Relaxed structures: RbTlCuAuI4

A uniaxial stress strained RbTlCuAuI4 along [100]. Positive strain is tensile. Indices refer to the conventional cell of the ordered crystal (C2). The atoms and the rest of the lattice relaxed, so that the only stress is the imposed one.

RbTlCuAuI4 (C2), relaxed in HSE12s (our DFT code):
{"group": "C2", "cell": {"a": 12.137, "b": 9.018, "c": 8.468, "beta": 133.19}, "sites": [["Au", "2b", 0, 0.3262, 0.5], ["Cu", "2b", 0, 0.6427, 0.5], ["I", "4c", 0.1855, 0.706, 0.8896], ["I", "4c", 0.2035, 0.3038, 0.4841], ["Rb", "2a", 0, 0.0058, 0], ["Tl", "2a", 0, 0.5057, 0]]}

RbTlCuAuI4 (C2), -1% uniaxial strain along [100], relaxed in HSE06 (our DFT code):
{"group": "C2", "cell": {"a": 12.06, "b": 9.096, "c": 8.452, "beta": 132.77}, "sites": [["Au", "2b", 0, 0.3309, 0.5], ["Cu", "2b", 0, 0.6428, 0.5], ["I", "4c", 0.1837, 0.7044, 0.8869], ["I", "4c", 0.2044, 0.3054, 0.4838], ["Rb", "2a", 0, 0.004, 0], ["Tl", "2a", 0, 0.5027, 0]]}

RbTlCuAuI4 (C2), -1% uniaxial strain along [100], relaxed in PBEsol (our DFT code):
{"group": "C2", "cell": {"a": 11.629, "b": 8.551, "c": 8.168, "beta": 133.35}, "sites": [["Au", "2b", 0, 0.3327, 0.5], ["Cu", "2b", 0, 0.6427, 0.5], ["I", "4c", 0.191, 0.7177, 0.8964], ["I", "4c", 0.2133, 0.2907, 0.4886], ["Rb", "2a", 0, 0.005, 0], ["Tl", "2a", 0, 0.5027, 0]]}

RbTlCuAuI4 (C2), -1% uniaxial strain along [100], relaxed in r2SCAN (our DFT code):
{"group": "C2", "cell": {"a": 11.96, "b": 8.734, "c": 8.371, "beta": 133.39}, "sites": [["Au", "2b", 0, 0.3321, 0.5], ["Cu", "2b", 0, 0.639, 0.5], ["I", "4c", 0.1869, 0.7149, 0.889], ["I", "4c", 0.2084, 0.294, 0.4883], ["Rb", "2a", 0, 0.0062, 0], ["Tl", "2a", 0, 0.5049, 0]]}

RbTlCuAuI4 (C2), -1% uniaxial strain along [100], relaxed in r2SCAN+D3(BJ) (our DFT code):
{"group": "C2", "cell": {"a": 11.83, "b": 8.432, "c": 8.325, "beta": 133.68}, "sites": [["Au", "2b", 0, 0.325, 0.5], ["Cu", "2b", 0, 0.6422, 0.5], ["I", "4c", 0.1898, 0.724, 0.8914], ["I", "4c", 0.2119, 0.2864, 0.4915], ["Rb", "2a", 0, 0.0067, 0], ["Tl", "2a", 0, 0.5053, 0]]}

RbTlCuAuI4 (C2), -1% uniaxial strain along [100], relaxed in HSE12s (our DFT code):
{"group": "C2", "cell": {"a": 12.018, "b": 9.033, "c": 8.453, "beta": 132.82}, "sites": [["Au", "2b", 0, 0.3272, 0.5], ["Cu", "2b", 0, 0.6445, 0.5], ["I", "4c", 0.1851, 0.7065, 0.8887], ["I", "4c", 0.2054, 0.3045, 0.4842], ["Rb", "2a", 0, 0.0038, 0], ["Tl", "2a", 0, 0.5024, 0]]}

RbTlCuAuI4 (C2), -1% uniaxial strain along [100], relaxed in rev-vdW-DF2 (CP2K):
{"group": "C2", "cell": {"a": 11.91, "b": 8.601, "c": 8.374, "beta": 133.87}, "sites": [["Au", "2b", 0, 0.3303, 0.5], ["Cu", "2b", 0, 0.6429, 0.5], ["I", "4c", 0.1942, 0.7215, 0.9006], ["I", "4c", 0.215, 0.2865, 0.4904], ["Rb", "2a", 0, 0.0059, 0], ["Tl", "2a", 0, 0.5048, 0]]}

RbTlCuAuI4 (C2), -0.5% uniaxial strain along [100], relaxed in HSE06 (our DFT code):
{"group": "C2", "cell": {"a": 12.121, "b": 9.083, "c": 8.458, "beta": 132.95}, "sites": [["Au", "2b", 0, 0.33, 0.5], ["Cu", "2b", 0, 0.6428, 0.5], ["I", "4c", 0.184, 0.7043, 0.8875], ["I", "4c", 0.2035, 0.3046, 0.4837], ["Rb", "2a", 0, 0.005, 0], ["Tl", "2a", 0, 0.5042, 0]]}

RbTlCuAuI4 (C2), -0.5% uniaxial strain along [100], relaxed in PBEsol (our DFT code):
{"group": "C2", "cell": {"a": 11.688, "b": 8.537, "c": 8.178, "beta": 133.52}, "sites": [["Au", "2b", 0, 0.3319, 0.5], ["Cu", "2b", 0, 0.6424, 0.5], ["I", "4c", 0.1911, 0.7176, 0.8967], ["I", "4c", 0.2124, 0.2903, 0.4887], ["Rb", "2a", 0, 0.0057, 0], ["Tl", "2a", 0, 0.5042, 0]]}

RbTlCuAuI4 (C2), -0.5% uniaxial strain along [100], relaxed in r2SCAN (our DFT code):
{"group": "C2", "cell": {"a": 12.021, "b": 8.718, "c": 8.383, "beta": 133.54}, "sites": [["Au", "2b", 0, 0.3314, 0.5], ["Cu", "2b", 0, 0.6387, 0.5], ["I", "4c", 0.1869, 0.7148, 0.8891], ["I", "4c", 0.2076, 0.2936, 0.4885], ["Rb", "2a", 0, 0.0069, 0], ["Tl", "2a", 0, 0.5061, 0]]}

RbTlCuAuI4 (C2), -0.5% uniaxial strain along [100], relaxed in r2SCAN+D3(BJ) (our DFT code):
{"group": "C2", "cell": {"a": 11.889, "b": 8.418, "c": 8.337, "beta": 133.83}, "sites": [["Au", "2b", 0, 0.3243, 0.5], ["Cu", "2b", 0, 0.6419, 0.5], ["I", "4c", 0.1899, 0.724, 0.8915], ["I", "4c", 0.2111, 0.286, 0.4916], ["Rb", "2a", 0, 0.0074, 0], ["Tl", "2a", 0, 0.5064, 0]]}

RbTlCuAuI4 (C2), -0.5% uniaxial strain along [100], relaxed in HSE12s (our DFT code):
{"group": "C2", "cell": {"a": 12.078, "b": 9.021, "c": 8.46, "beta": 133.02}, "sites": [["Au", "2b", 0, 0.3263, 0.5], ["Cu", "2b", 0, 0.6443, 0.5], ["I", "4c", 0.1853, 0.7065, 0.8894], ["I", "4c", 0.2044, 0.3038, 0.4841], ["Rb", "2a", 0, 0.0048, 0], ["Tl", "2a", 0, 0.5041, 0]]}

RbTlCuAuI4 (C2), -0.5% uniaxial strain along [100], relaxed in rev-vdW-DF2 (CP2K):
{"group": "C2", "cell": {"a": 11.97, "b": 8.586, "c": 8.388, "beta": 134.03}, "sites": [["Au", "2b", 0, 0.33, 0.5], ["Cu", "2b", 0, 0.6433, 0.5], ["I", "4c", 0.1943, 0.7214, 0.9008], ["I", "4c", 0.214, 0.286, 0.4903], ["Rb", "2a", 0, 0.0061, 0], ["Tl", "2a", 0, 0.5058, 0]]}

RbTlCuAuI4 (C2), +0.5% uniaxial strain along [100], relaxed in HSE06 (our DFT code):
{"group": "C2", "cell": {"a": 12.244, "b": 9.058, "c": 8.474, "beta": 133.31}, "sites": [["Au", "2b", 0, 0.3292, 0.5], ["Cu", "2b", 0, 0.6412, 0.5], ["I", "4c", 0.1843, 0.7036, 0.8884], ["I", "4c", 0.2013, 0.3038, 0.4834], ["Rb", "2a", 0, 0.0071, 0], ["Tl", "2a", 0, 0.5077, 0]]}

RbTlCuAuI4 (C2), +0.5% uniaxial strain along [100], relaxed in PBEsol (our DFT code):
{"group": "C2", "cell": {"a": 11.806, "b": 8.52, "c": 8.199, "beta": 133.84}, "sites": [["Au", "2b", 0, 0.3305, 0.5], ["Cu", "2b", 0, 0.6416, 0.5], ["I", "4c", 0.1913, 0.7172, 0.8972], ["I", "4c", 0.2105, 0.2898, 0.4888], ["Rb", "2a", 0, 0.0071, 0], ["Tl", "2a", 0, 0.5069, 0]]}

RbTlCuAuI4 (C2), +0.5% uniaxial strain along [100], relaxed in r2SCAN (our DFT code):
{"group": "C2", "cell": {"a": 12.124, "b": 8.699, "c": 8.404, "beta": 133.8}, "sites": [["Au", "2b", 0, 0.6699, 0.5], ["Cu", "2b", 0, 0.3619, 0.5], ["I", "4c", 0.1872, 0.2856, 0.4846], ["I", "4c", 0.2056, 0.707, 0.9229], ["Rb", "2a", 0, 0.9918, 0], ["Tl", "2a", 0, 0.491, 0]]}

RbTlCuAuI4 (C2), +0.5% uniaxial strain along [100], relaxed in r2SCAN+D3(BJ) (our DFT code):
{"group": "C2", "cell": {"a": 12.007, "b": 8.396, "c": 8.362, "beta": 134.13}, "sites": [["Au", "2b", 0, 0.677, 0.5], ["Cu", "2b", 0, 0.3586, 0.5], ["I", "4c", 0.1899, 0.2762, 0.4881], ["I", "4c", 0.2093, 0.7145, 0.9268], ["Rb", "2a", 0, 0.9915, 0], ["Tl", "2a", 0, 0.4914, 0]]}

RbTlCuAuI4 (C2), +0.5% uniaxial strain along [100], relaxed in HSE12s (our DFT code):
{"group": "C2", "cell": {"a": 12.2, "b": 9.003, "c": 8.475, "beta": 133.39}, "sites": [["Au", "2b", 0, 0.3256, 0.5], ["Cu", "2b", 0, 0.6422, 0.5], ["I", "4c", 0.1857, 0.7057, 0.8904], ["I", "4c", 0.2025, 0.3032, 0.4842], ["Rb", "2a", 0, 0.0071, 0], ["Tl", "2a", 0, 0.5075, 0]]}

RbTlCuAuI4 (C2), +0.5% uniaxial strain along [100], relaxed in rev-vdW-DF2 (CP2K):
{"group": "C2", "cell": {"a": 12.04, "b": 8.565, "c": 8.413, "beta": 134.09}, "sites": [["Au", "2b", 0, 0.6711, 0.5], ["Cu", "2b", 0, 0.357, 0.5], ["I", "4c", 0.1944, 0.2789, 0.4877], ["I", "4c", 0.2121, 0.7146, 0.9339], ["Rb", "2a", 0, 0.993, 0], ["Tl", "2a", 0, 0.4919, 0]]}

RbTlCuAuI4 (C2), +1% uniaxial strain along [100], relaxed in HSE06 (our DFT code):
{"group": "C2", "cell": {"a": 12.305, "b": 9.054, "c": 8.482, "beta": 133.5}, "sites": [["Au", "2b", 0, 0.3287, 0.5], ["Cu", "2b", 0, 0.6409, 0.5], ["I", "4c", 0.1845, 0.7032, 0.889], ["I", "4c", 0.2004, 0.3035, 0.4833], ["Rb", "2a", 0, 0.0079, 0], ["Tl", "2a", 0, 0.5091, 0]]}

RbTlCuAuI4 (C2), +1% uniaxial strain along [100], relaxed in PBEsol (our DFT code):
{"group": "C2", "cell": {"a": 11.82, "b": 8.512, "c": 8.21, "beta": 133.78}, "sites": [["Au", "2b", 0, 0.67, 0.5], ["Cu", "2b", 0, 0.3587, 0.5], ["I", "4c", 0.1913, 0.2832, 0.4852], ["I", "4c", 0.2095, 0.7104, 0.9303], ["Rb", "2a", 0, 0.9924, 0], ["Tl", "2a", 0, 0.4918, 0]]}

RbTlCuAuI4 (C2), +1% uniaxial strain along [100], relaxed in r2SCAN (our DFT code):
{"group": "C2", "cell": {"a": 12.108, "b": 8.69, "c": 8.416, "beta": 133.59}, "sites": [["Au", "2b", 0, 0.6704, 0.5], ["Cu", "2b", 0, 0.3621, 0.5], ["I", "4c", 0.1873, 0.286, 0.4844], ["I", "4c", 0.2047, 0.7073, 0.9211], ["Rb", "2a", 0, 0.9912, 0], ["Tl", "2a", 0, 0.4897, 0]]}

RbTlCuAuI4 (C2), +1% uniaxial strain along [100], relaxed in r2SCAN+D3(BJ) (our DFT code):
{"group": "C2", "cell": {"a": 11.996, "b": 8.385, "c": 8.375, "beta": 133.93}, "sites": [["Au", "2b", 0, 0.6776, 0.5], ["Cu", "2b", 0, 0.3588, 0.5], ["I", "4c", 0.1899, 0.2764, 0.4879], ["I", "4c", 0.2084, 0.7148, 0.9249], ["Rb", "2a", 0, 0.9909, 0], ["Tl", "2a", 0, 0.4903, 0]]}

RbTlCuAuI4 (C2), +1% uniaxial strain along [100], relaxed in HSE12s (our DFT code):
{"group": "C2", "cell": {"a": 12.261, "b": 8.996, "c": 8.484, "beta": 133.58}, "sites": [["Au", "2b", 0, 0.325, 0.5], ["Cu", "2b", 0, 0.6419, 0.5], ["I", "4c", 0.1859, 0.7053, 0.891], ["I", "4c", 0.2016, 0.3028, 0.4841], ["Rb", "2a", 0, 0.008, 0], ["Tl", "2a", 0, 0.509, 0]]}

RbTlCuAuI4 (C2), +1% uniaxial strain along [100], relaxed in rev-vdW-DF2 (CP2K):
{"group": "C2", "cell": {"a": 12.028, "b": 8.555, "c": 8.426, "beta": 133.89}, "sites": [["Au", "2b", 0, 0.6714, 0.5], ["Cu", "2b", 0, 0.3569, 0.5], ["I", "4c", 0.1945, 0.2792, 0.4875], ["I", "4c", 0.2112, 0.7149, 0.932], ["Rb", "2a", 0, 0.9927, 0], ["Tl", "2a", 0, 0.491, 0]]}

RbTlCuAuI4 (C2), +1% uniaxial strain along [100], other dimensions held, relaxed in HSE06 (our DFT code):
{"group": "C2", "cell": {"a": 12.304, "b": 9.075, "c": 8.506, "beta": 133.42}, "sites": [["Au", "2b", 0, 0.3294, 0.5], ["Cu", "2b", 0, 0.6409, 0.5], ["I", "4c", 0.1839, 0.7025, 0.8879], ["I", "4c", 0.2002, 0.3044, 0.483], ["Rb", "2a", 0, 0.0075, 0], ["Tl", "2a", 0, 0.5084, 0]]}

RbTlCuAuI4 (C2), +1% uniaxial strain along [100], other dimensions held, relaxed in PBEsol (our DFT code):
{"group": "C2", "cell": {"a": 11.853, "b": 8.53, "c": 8.227, "beta": 133.9}, "sites": [["Au", "2b", 0, 0.6695, 0.5], ["Cu", "2b", 0, 0.3588, 0.5], ["I", "4c", 0.1908, 0.2837, 0.485], ["I", "4c", 0.2093, 0.7097, 0.9302], ["Rb", "2a", 0, 0.9927, 0], ["Tl", "2a", 0, 0.4922, 0]]}

RbTlCuAuI4 (C2), +1% uniaxial strain along [100], other dimensions held, relaxed in r2SCAN (our DFT code):
{"group": "C2", "cell": {"a": 12.143, "b": 8.709, "c": 8.433, "beta": 133.71}, "sites": [["Au", "2b", 0, 0.6699, 0.5], ["Cu", "2b", 0, 0.3621, 0.5], ["I", "4c", 0.1868, 0.2866, 0.4842], ["I", "4c", 0.2045, 0.7066, 0.921], ["Rb", "2a", 0, 0.9915, 0], ["Tl", "2a", 0, 0.4902, 0]]}

RbTlCuAuI4 (C2), +1% uniaxial strain along [100], other dimensions held, relaxed in r2SCAN+D3(BJ) (our DFT code):
{"group": "C2", "cell": {"a": 12.017, "b": 8.407, "c": 8.388, "beta": 134.02}, "sites": [["Au", "2b", 0, 0.6769, 0.5], ["Cu", "2b", 0, 0.3588, 0.5], ["I", "4c", 0.1896, 0.2771, 0.4877], ["I", "4c", 0.2082, 0.7141, 0.9249], ["Rb", "2a", 0, 0.9913, 0], ["Tl", "2a", 0, 0.4905, 0]]}

RbTlCuAuI4 (C2), +1% uniaxial strain along [100], other dimensions held, relaxed in HSE12s (our DFT code):
{"group": "C2", "cell": {"a": 12.261, "b": 9.014, "c": 8.506, "beta": 133.49}, "sites": [["Au", "2b", 0, 0.3258, 0.5], ["Cu", "2b", 0, 0.6421, 0.5], ["I", "4c", 0.1853, 0.7046, 0.8899], ["I", "4c", 0.2014, 0.3037, 0.4837], ["Rb", "2a", 0, 0.0074, 0], ["Tl", "2a", 0, 0.5082, 0]]}

RbTlCuAuI4 (C2), +1% uniaxial strain along [100], other dimensions held, relaxed in rev-vdW-DF2 (CP2K):
{"group": "C2", "cell": {"a": 12.05, "b": 8.578, "c": 8.439, "beta": 133.98}, "sites": [["Au", "2b", 0, 0.6708, 0.5], ["Cu", "2b", 0, 0.357, 0.5], ["I", "4c", 0.1941, 0.2798, 0.4873], ["I", "4c", 0.211, 0.7142, 0.932], ["Rb", "2a", 0, 0.9928, 0], ["Tl", "2a", 0, 0.4913, 0]]}
